Relaxed structures: Zr3WGe3Si5

Shear strain was applied to Zr3WGe3Si5 between [010] and [100]. The strain is the decrease of the right angle between them, in hundredths of a radian. Indices refer to the conventional cell of the ordered crystal (P2). Only the atoms relaxed in the strained cells.

Zr3WGe3Si5 (P2), relaxed in PBE (GPAW):
{"group": "P2", "cell": {"a": 5.059, "b": 8.688, "c": 5.139, "beta": 119.43}, "sites": [["Ge", "1a", 0, 0.1577, 0], ["Ge", "1b", 0, 0.5891, 0.5], ["Ge", "1d", 0.5, 0.0915, 0.5], ["Si", "1a", 0, 0.8434, 0], ["Si", "1b", 0, 0.9113, 0.5], ["Si", "1c", 0.5, 0.3512, 0], ["Si", "1c", 0.5, 0.6539, 0], ["Si", "1d", 0.5, 0.4018, 0.5], ["W", "1b", 0, 0.2536, 0.5], ["Zr", "1a", 0, 0.4974, 0], ["Zr", "1c", 0.5, 0.9989, 0], ["Zr", "1d", 0.5, 0.7501, 0.5]]}

Zr3WGe3Si5 (P2), +2.25% shear strain between [010] and [100], relaxed in PBE (GPAW):
12
Lattice="0.0569 5.0595 0.0013 8.6869 0.0977 0 -0.0285 -2.5327 -4.4768" pbc="T T T"
Ge 7.288 -2.432 -4.475
Zr 0.01 0.004 -4.465
Si 3.007 0.041 -4.474
Si 5.636 0.047 -4.475
Si 1.388 2.531 -4.472
Zr 4.395 2.572 -4.465
W 6.498 1.334 -2.258
Zr 2.157 -1.241 -2.25
Ge 7.878 -1.173 -2.238
Si 0.784 1.276 -2.236
Ge 3.584 1.295 -2.238
Si 5.239 3.847 -2.237

Zr3WGe3Si5 (P2), +4.5% shear strain between [010] and [100], relaxed in PBE (GPAW):
12
Lattice="0.1139 5.0595 0.0013 8.6869 0.1954 0 -0.057 -2.5327 -4.4768" pbc="T T T"
Ge 7.261 -2.333 -4.474
Zr 0.01 0.01 -4.455
Si 3.008 0.085 -4.472
Si 5.635 0.099 -4.474
Si 1.416 2.536 -4.468
Zr 4.423 2.618 -4.455
Zr 2.143 -1.216 -2.26
W 6.511 1.404 -2.278
Ge 7.864 -1.081 -2.238
Si 0.798 1.289 -2.234
Ge 3.597 1.326 -2.237
Si 5.282 3.901 -2.237

Zr3WGe3Si5 (P2), +6.75% shear strain between [010] and [100], relaxed in PBE (GPAW):
12
Lattice="0.1708 5.0595 0.0013 8.6869 0.2931 0.0001 -0.0855 -2.5327 -4.4768" pbc="T T T"
Ge 7.233 -2.235 -4.473
Si 3.01 0.129 -4.47
Si 5.634 0.151 -4.474
Si 1.442 2.541 -4.465
Zr 0.01 0.015 -4.445
Zr 4.452 2.664 -4.444
Zr 2.13 -1.191 -2.271
W 6.524 1.475 -2.298
Ge 7.851 -0.987 -2.238
Si 0.812 1.302 -2.233
Ge 3.61 1.357 -2.238
Si 5.325 3.954 -2.235
